Relaxed structures: Hf2Mn3Fe

A uniaxial stress strained Hf2Mn3Fe along [0001]. Positive strain is tensile. Indices refer to the conventional cell of the ordered crystal (R-3m). On the cubic axes of the simpler crystal in which Mn and Fe aren't told apart, [0001] is of the type <111>. The atoms and the rest of the lattice relaxed, so that the only stress is the imposed one.

Hf2Mn3Fe (R-3m), spin-polarized, relaxed in HSEsol (doubtful):
{"group": "R-3m", "cell": {"a": 5.213, "c": 12.749}, "sites": [["Fe", "3a", 0, 0, 0], ["Hf", "6c", 0, 0, 0.3765], ["Mn", "9d", 0, 0.5, 0.5]]}

Hf2Mn3Fe (R-3m), spin-polarized, relaxed in HSE06 (doubtful):
{"group": "R-3m", "cell": {"a": 5.278, "c": 12.917}, "sites": [["Fe", "3a", 0, 0, 0], ["Hf", "6c", 0, 0, 0.377], ["Mn", "9d", 0, 0.5, 0.5]]}

Hf2Mn3Fe (R-3m), -1% uniaxial strain along [0001], spin-polarized, relaxed in PBEsol:
{"group": "R-3m", "cell": {"a": 4.84, "c": 11.982}, "sites": [["Fe", "3a", 0, 0, 0], ["Hf", "6c", 0, 0, 0.3756], ["Mn", "9d", 0, 0.5, 0.5]]}

Hf2Mn3Fe (R-3m), -1% uniaxial strain along [0001], spin-polarized, relaxed in r2SCAN (doubtful):
{"group": "R-3m", "cell": {"a": 5.001, "c": 11.901}, "sites": [["Fe", "3a", 0, 0, 0], ["Hf", "6c", 0, 0, 0.3746], ["Mn", "9d", 0, 0.5, 0.5]]}

Hf2Mn3Fe (R-3m), -1% uniaxial strain along [0001], spin-polarized, relaxed in HSE06 (doubtful):
{"group": "R-3m", "cell": {"a": 5.283, "c": 12.797}, "sites": [["Fe", "3a", 0, 0, 0], ["Hf", "6c", 0, 0, 0.3767], ["Mn", "9d", 0, 0.5, 0.5]]}

Hf2Mn3Fe (R-3m), +1% uniaxial strain along [0001], spin-polarized, relaxed in PBEsol:
{"group": "R-3m", "cell": {"a": 4.807, "c": 12.224}, "sites": [["Fe", "3a", 0, 0, 0], ["Hf", "6c", 0, 0, 0.3765], ["Mn", "9d", 0, 0.5, 0.5]]}

Hf2Mn3Fe (R-3m), +1% uniaxial strain along [0001], spin-polarized, relaxed in r2SCAN (doubtful):
{"group": "R-3m", "cell": {"a": 4.97, "c": 12.141}, "sites": [["Fe", "3a", 0, 0, 0], ["Hf", "6c", 0, 0, 0.3753], ["Mn", "9d", 0, 0.5, 0.5]]}

Hf2Mn3Fe (R-3m), +1% uniaxial strain along [0001], spin-polarized, relaxed in HSE06 (doubtful):
{"group": "R-3m", "cell": {"a": 5.27, "c": 13.055}, "sites": [["Fe", "3a", 0, 0, 0], ["Hf", "6c", 0, 0, 0.3772], ["Mn", "9d", 0, 0.5, 0.5]]}

Hf2Mn3Fe (R-3m), +2% uniaxial strain along [0001], spin-polarized, relaxed in PBEsol:
{"group": "R-3m", "cell": {"a": 4.791, "c": 12.345}, "sites": [["Fe", "3a", 0, 0, 0], ["Hf", "6c", 0, 0, 0.3769], ["Mn", "9d", 0, 0.5, 0.5]]}

Hf2Mn3Fe (R-3m), +2% uniaxial strain along [0001], spin-polarized, relaxed in r2SCAN (doubtful):
{"group": "R-3m", "cell": {"a": 4.956, "c": 12.261}, "sites": [["Fe", "3a", 0, 0, 0], ["Hf", "6c", 0, 0, 0.3756], ["Mn", "9d", 0, 0.5, 0.5]]}

Hf2Mn3Fe (R-3m), +2% uniaxial strain along [0001], spin-polarized, relaxed in HSEsol (doubtful):
{"group": "R-3m", "cell": {"a": 5.198, "c": 13.005}, "sites": [["Fe", "3a", 0, 0, 0], ["Hf", "6c", 0, 0, 0.377], ["Mn", "9d", 0, 0.5, 0.5]]}

Hf2Mn3Fe (R-3m), +2% uniaxial strain along [0001], spin-polarized, relaxed in HSE06 (doubtful):
{"group": "R-3m", "cell": {"a": 5.264, "c": 13.185}, "sites": [["Fe", "3a", 0, 0, 0], ["Hf", "6c", 0, 0, 0.3774], ["Mn", "9d", 0, 0.5, 0.5]]}

Hf2Mn3Fe (R-3m), +2% uniaxial strain along [0001], other dimensions held, spin-polarized, relaxed in PBEsol:
{"group": "R-3m", "cell": {"a": 4.823, "c": 12.345}, "sites": [["Fe", "3a", 0, 0, 0], ["Hf", "6c", 0, 0, 0.3768], ["Mn", "9d", 0, 0.5, 0.5]]}

Hf2Mn3Fe (R-3m), +2% uniaxial strain along [0001], other dimensions held, spin-polarized, relaxed in r2SCAN (doubtful):
{"group": "R-3m", "cell": {"a": 4.985, "c": 12.261}, "sites": [["Fe", "3a", 0, 0, 0], ["Hf", "6c", 0, 0, 0.3755], ["Mn", "9d", 0, 0.5, 0.5]]}

Hf2Mn3Fe (R-3m), +2% uniaxial strain along [0001], other dimensions held, spin-polarized, relaxed in HSE06 (doubtful):
{"group": "R-3m", "cell": {"a": 5.276, "c": 13.185}, "sites": [["Fe", "3a", 0, 0, 0], ["Hf", "6c", 0, 0, 0.3776], ["Mn", "9d", 0, 0.5, 0.5]]}
